Relaxed structures: Se

Films of Se with (110) faces were cut to different thicknesses. Each has the bulk's composition, and bare surfaces. The in-plane lattice was held at the bulk's, and all atoms relaxed.

Se (Pbam), relaxed in PBEsol (GPAW) (doubtful: differences from other cells or methods may come from unequal k-meshes, smearings or other settings):
{"group": "Pbam", "cell": {"a": 4.057, "b": 7.853, "c": 2.778}, "sites": [["Se", "4h", 0.2037, 0.8797, 0.5]]}

The (110) surface of Se (Pbam), 7.2 Å film, relaxed in PBEsol (GPAW) (doubtful: differences from other cells or methods may come from unequal k-meshes, smearings or other settings):
8
Lattice="2.7778 0 0 0 8.8393 0 0 0 18.9347" pbc="T T F"
Se 1.389 6.424 6.59
Se 1.389 3.455 7.27
Se 1.389 1.142 7.886
Se 1.389 7.146 8.853
Se 1.389 4.292 10.081
Se 1.389 1.456 11.048
Se 1.389 7.983 11.665
Se 1.389 5.014 12.345

The (110) surface of Se (Pbam), 10.9 Å film, relaxed in PBEsol (GPAW) (doubtful: differences from other cells or methods may come from unequal k-meshes, smearings or other settings):
12
Lattice="2.7778 0 0 0 8.8393 0 0 0 22.5524" pbc="T T F"
Se 1.389 6.469 6.519
Se 1.389 3.51 7.261
Se 1.389 1.178 7.754
Se 1.389 7.181 8.792
Se 1.389 4.385 10.121
Se 1.389 1.561 10.96
Se 1.389 8.023 11.593
Se 1.389 5.199 12.431
Se 1.389 2.404 13.76
Se 1.389 8.406 14.798
Se 1.389 6.074 15.291
Se 1.389 3.115 16.033

The (110) surface of Se (Pbam), 14.5 Å film, relaxed in PBEsol (GPAW) (doubtful: differences from other cells or methods may come from unequal k-meshes, smearings or other settings):
16
Lattice="2.7778 0 0 0 8.8393 0 0 0 26.1702" pbc="T T F"
Se 1.389 6.556 6.385
Se 1.389 3.593 7.183
Se 1.389 1.256 7.599
Se 1.389 7.276 8.649
Se 1.389 4.458 10.07
Se 1.389 1.63 10.917
Se 1.389 8.096 11.464
Se 1.389 5.249 12.378
Se 1.389 2.482 13.793
Se 1.389 8.474 14.706
Se 1.389 6.1 15.253
Se 1.389 3.272 16.1
Se 1.389 0.455 17.521
Se 1.389 6.475 18.571
Se 1.389 4.137 18.987
Se 1.389 1.174 19.785

The (110) surface of Se (Pbam), 18.1 Å film, relaxed in PBEsol (GPAW) (doubtful: differences from other cells or methods may come from unequal k-meshes, smearings or other settings):
20
Lattice="2.7778 0 0 0 8.8393 0 0 0 29.7879" pbc="T T F"
Se 1.389 6.642 6.315
Se 1.389 3.701 7.07
Se 1.389 1.374 7.607
Se 1.389 7.377 8.579
Se 1.389 4.568 9.92
Se 1.389 1.743 10.813
Se 1.389 8.211 11.385
Se 1.389 5.354 12.228
Se 1.389 2.562 13.741
Se 1.389 8.54 14.643
Se 1.389 6.176 15.145
Se 1.389 3.315 16.047
Se 1.389 0.523 17.56
Se 1.389 6.505 18.403
Se 1.389 4.134 18.975
Se 1.389 1.309 19.867
Se 1.389 7.339 21.209
Se 1.389 4.503 22.181
Se 1.389 2.176 22.718
Se 1.389 8.074 23.473
